Relaxed structures: IrGe2

In IrGe2, a fraction x of the Ge atoms was replaced by Si. Every composition used one cell of 6 atoms with 4 of these sites, and the atoms and the lattice relaxed.

IrGe2 (Pnnm), relaxed in GAM (VASP):
{"group": "Pnnm", "cell": {"a": 6.021, "b": 6.152, "c": 2.894}, "sites": [["Ge", "4g", 0.1773, 0.3785, 0], ["Ir", "2a", 0, 0, 0]]}

IrGe2 (Pnnm), relaxed in HSE12s (our DFT code):
{"group": "Pnnm", "cell": {"a": 5.902, "b": 5.953, "c": 2.88}, "sites": [["Ge", "4g", 0.1796, 0.381, 0], ["Ir", "2a", 0, 0, 0]]}

Ir2SiGe3 (Pm), relaxed in PBEsol (our DFT code):
{"group": "Pm", "cell": {"a": 5.832, "b": 2.857, "c": 5.954, "beta": 90.93}, "sites": [["Ge", "1a", 0.8318, 0, 0.6127], ["Ge", "1b", 0.3191, 0.5, 0.8769], ["Ge", "1b", 0.6748, 0.5, 0.1238], ["Ir", "1a", 0.0021, 0, 0.0134], ["Ir", "1b", 0.4886, 0.5, 0.499], ["Si", "1a", 0.1837, 0, 0.3741]]}

Ir2SiGe3 (Pm), relaxed in HSE12s (our DFT code):
{"group": "Pm", "cell": {"a": 5.864, "b": 2.858, "c": 5.89, "beta": 90.95}, "sites": [["Ge", "1a", 0.829, 0, 0.6081], ["Ge", "1b", 0.3173, 0.5, 0.8813], ["Ge", "1b", 0.6774, 0.5, 0.1196], ["Ir", "1a", 0.0025, 0, 0.0137], ["Ir", "1b", 0.4884, 0.5, 0.4987], ["Si", "1a", 0.1855, 0, 0.3784]]}

IrSiGe (Pmn21), relaxed in r2SCAN (our DFT code):
{"group": "Pmn2_1", "cell": {"a": 2.862, "b": 5.937, "c": 5.776}, "sites": [["Ge", "2a", 0, 0.3621, 0.1714], ["Ir", "2a", 0, 0.7641, 0.0096], ["Si", "2a", 0, 0.1236, 0.819]]}

IrSiGe (Pmn21), relaxed in PBEsol (our DFT code):
{"group": "Pmn2_1", "cell": {"a": 2.837, "b": 5.904, "c": 5.784}, "sites": [["Ge", "2a", 0, 0.3634, 0.171], ["Ir", "2a", 0, 0.7633, 0.0096], ["Si", "2a", 0, 0.1221, 0.8194]]}

IrSiGe (Pmn21), relaxed in GAM (VASP):
{"group": "Pmn2_1", "cell": {"a": 2.81, "b": 5.822, "c": 5.989}, "sites": [["Ge", "2a", 0, 0.3306, 0.8334], ["Ir", "2a", 0, 0.7648, 0.9818], ["Si", "2a", 0, 0.1113, 0.1848]]}

IrSiGe (Pmn21), relaxed in HSE12s (our DFT code):
{"group": "Pmn2_1", "cell": {"a": 2.837, "b": 5.839, "c": 5.813}, "sites": [["Ge", "2a", 0, 0.3588, 0.1733], ["Ir", "2a", 0, 0.7639, 0.0092], ["Si", "2a", 0, 0.1269, 0.8175]]}

IrSiGe (Pmn21), relaxed in HSE06 (our DFT code):
{"group": "Pmn2_1", "cell": {"a": 2.844, "b": 5.85, "c": 5.824}, "sites": [["Ge", "2a", 0, 0.3591, 0.1731], ["Ir", "2a", 0, 0.764, 0.0093], ["Si", "2a", 0, 0.1265, 0.8175]]}

IrSiGe (Pmn21), relaxed in LDA (SIESTA):
{"group": "Pmn2_1", "cell": {"a": 2.825, "b": 5.887, "c": 5.776}, "sites": [["Ge", "2a", 0, 0.3636, 0.1694], ["Ir", "2a", 0, 0.7641, 0.0106], ["Si", "2a", 0, 0.121, 0.82]]}

Ir2Si3Ge (Pm), relaxed in PBEsol (our DFT code):
{"group": "Pm", "cell": {"a": 5.749, "b": 2.818, "c": 5.832, "beta": 91.13}, "sites": [["Ge", "1b", 0.669, 0.5, 0.1131], ["Ir", "1a", 0.0107, 0, 0.0001], ["Ir", "1b", 0.4991, 0.5, 0.5127], ["Si", "1a", 0.1779, 0, 0.3849], ["Si", "1a", 0.8288, 0, 0.6162], ["Si", "1b", 0.3145, 0.5, 0.8729]]}

Ir2Si3Ge (Pm), relaxed in HSE12s (our DFT code):
{"group": "Pm", "cell": {"a": 5.77, "b": 2.818, "c": 5.772, "beta": 91.1}, "sites": [["Ge", "1b", 0.8916, 0.5, 0.3285], ["Ir", "1a", 0.0002, 0, 0.9894], ["Ir", "1b", 0.4869, 0.5, 0.5013], ["Si", "1a", 0.3884, 0, 0.1735], ["Si", "1a", 0.6108, 0, 0.8202], ["Si", "1b", 0.1223, 0.5, 0.6871]]}

IrSi2 (Pnnm), relaxed in PBEsol (our DFT code):
{"group": "Pnnm", "cell": {"a": 5.715, "b": 5.765, "c": 2.798}, "sites": [["Ir", "2a", 0, 0, 0], ["Si", "4g", 0.1756, 0.3842, 0]]}

IrSi2 (Pnnm), relaxed in GAM (VASP):
{"group": "Pnnm", "cell": {"a": 5.567, "b": 5.868, "c": 2.723}, "sites": [["Ir", "2a", 0, 0, 0], ["Si", "4g", 0.1033, 0.6745, 0.5]]}

IrSi2 (Pnnm), relaxed in HSE12s (our DFT code):
{"group": "Pnnm", "cell": {"a": 5.712, "b": 5.726, "c": 2.798}, "sites": [["Ir", "2a", 0, 0, 0], ["Si", "4g", 0.1114, 0.6774, 0.5]]}

IrSi2 (Pnnm), relaxed in HSE06 (our DFT code):
{"group": "Pnnm", "cell": {"a": 5.723, "b": 5.736, "c": 2.804}, "sites": [["Ir", "2a", 0, 0, 0], ["Si", "4g", 0.1119, 0.6772, 0.5]]}
